Relaxed structures: Ba2GeSi

Films of Ba2GeSi with (010) faces were cut to different thicknesses. Each has the bulk's composition, and bare surfaces. Indices refer to the conventional cell of the ordered crystal (Amm2). The in-plane lattice was held at the bulk's, and all atoms relaxed.

The (010) surface of Ba2GeSi (Amm2), 5.0 Å film, relaxed in PBEsol (GPAW):
8
Lattice="4.1686 0 0 0 11.9799 0 0 0 15.492" pbc="T T F"
Ba 0 3.851 6.04
Ba 2.084 8.152 6.114
Ge 0 0.655 7.439
Si 2.084 11.301 7.645
Si 2.084 5.311 7.847
Ge 0 6.645 8.053
Ba 2.084 2.162 9.378
Ba 0 9.841 9.452

The (010) surface of Ba2GeSi (Amm2), 7.5 Å film, relaxed in PBEsol (GPAW):
12
Lattice="4.1686 0 0 0 11.9799 0 0 0 17.9841" pbc="T T F"
Ge 0 0.67 6.609
Ba 0 4.188 6.596
Ba 2.084 7.81 6.566
Si 2.084 11.295 6.696
Ba 2.084 1.757 8.992
Si 2.084 5.259 8.992
Ge 0 6.728 8.992
Ba 0 10.21 8.992
Si 2.084 11.295 11.288
Ge 0 0.67 11.375
Ba 0 4.188 11.388
Ba 2.084 7.81 11.418

The (010) surface of Ba2GeSi (Amm2), 10.0 Å film, relaxed in PBEsol (GPAW):
16
Lattice="4.1686 0 0 0 11.9799 0 0 0 20.4761" pbc="T T F"
Ba 0 4.083 6.379
Ba 2.084 7.922 6.357
Ge 0 0.656 6.949
Si 2.084 11.283 7.045
Si 2.084 5.268 8.6
Ge 0 6.734 8.617
Ba 2.084 1.72 9.301
Ba 0 10.253 9.327
Ba 0 4.263 11.149
Ba 2.084 7.71 11.175
Ge 0 0.744 11.859
Si 2.084 11.258 11.877
Si 2.084 5.293 13.431
Ge 0 6.646 13.527
Ba 2.084 1.932 14.119
Ba 0 10.073 14.097
